Relaxed structures: In2O3

The outermost plane of In on both faces of a (0001) film of In2O3 was replaced by Sc, Ga or Y. The film has 20 atoms in its cell. They relaxed, at the in-plane lattice that an earlier step gave it.

A (0001) film of In2O3, about 10 Å thick, relaxed in PBEsol (VASP):
20
Lattice="5.5181 0 0 -2.759 4.7788 0 0 0 21.9992" pbc="T T F"
O 3.651 0.19 7.317
O 1.098 1.522 7.317
O 3.528 3.067 7.317
In 0 3.186 7.318
In 0 0 8.216
In 2.759 1.593 8.726
O -0.815 1.478 9.739
O 1.887 3.334 9.739
O -1.071 4.746 9.739
In 0 3.186 10.755
In 0 0 11.244
O 0.815 1.708 12.26
O -1.688 3.219 12.26
O 0.872 4.631 12.26
In 2.759 1.593 13.274
In 0 3.186 13.783
In 0 0 14.681
O 1.99 0.119 14.682
O 4.42 1.664 14.682
O 1.867 2.996 14.682

A (0001) film of In2O3, about 10 Å thick, with Sc for the outermost In, relaxed in PBEsol (VASP):
20
Lattice="5.5181 0 0 -2.759 4.7788 0 0 0 20.3717" pbc="T T F"
In 0 0 6.618
O 3.522 0.059 6.573
O 1.049 1.699 6.573
O 3.706 3.021 6.573
Sc 0 3.186 7.412
In 2.759 1.593 7.926
O -0.79 1.703 8.906
O 1.679 3.243 8.906
O -0.889 4.611 8.906
In 0 0 9.962
In 0 3.186 10.41
O 0.79 1.483 11.465
O -1.87 3.354 11.465
O 1.08 4.721 11.465
In 2.759 1.593 12.446
Sc 0 0 12.96
O 1.812 0.165 13.799
O 4.469 1.487 13.799
O 1.996 3.127 13.799
In 0 3.186 13.753

A (0001) film of In2O3, about 10 Å thick, with Ga for the outermost In, relaxed in PBEsol (VASP):
20
Lattice="5.5181 0 0 -2.759 4.7788 0 0 0 20.3717" pbc="T T F"
O 3.562 0.015 6.6
O 0.991 1.686 6.6
O 3.724 3.077 6.6
Ga 0 3.186 6.646
In 0 0 7.401
In 2.759 1.593 7.931
O -0.831 1.449 8.942
O 1.92 3.335 8.942
O -1.089 4.774 8.942
In 0 3.186 9.915
In 0 0 10.457
O 0.831 1.737 11.43
O -1.67 3.191 11.43
O 0.839 4.63 11.43
In 2.759 1.593 12.441
In 0 3.186 12.97
Ga 0 0 13.726
O 1.794 0.108 13.771
O 4.527 1.499 13.771
O 1.956 3.171 13.771

A (0001) film of In2O3, about 10 Å thick, with Y for the outermost In, relaxed in PBEsol (VASP):
20
Lattice="5.5181 0 0 -2.759 4.7788 0 0 0 20.3717" pbc="T T F"
Y 0 3.186 6.028
O 3.681 0.183 6.49
O 1.077 1.5 6.49
O 3.52 3.096 6.49
In 0 0 7.477
In 2.759 1.593 7.894
O -0.837 1.459 8.943
O 1.914 3.325 8.943
O -1.077 4.774 8.943
In 0 3.186 9.881
In 0 0 10.491
O 0.837 1.727 11.429
O -1.682 3.191 11.429
O 0.845 4.64 11.429
In 2.759 1.593 12.478
In 0 3.186 12.895
O 1.998 0.09 13.881
O 4.441 1.686 13.881
O 1.837 3.003 13.881
Y 0 0 14.344
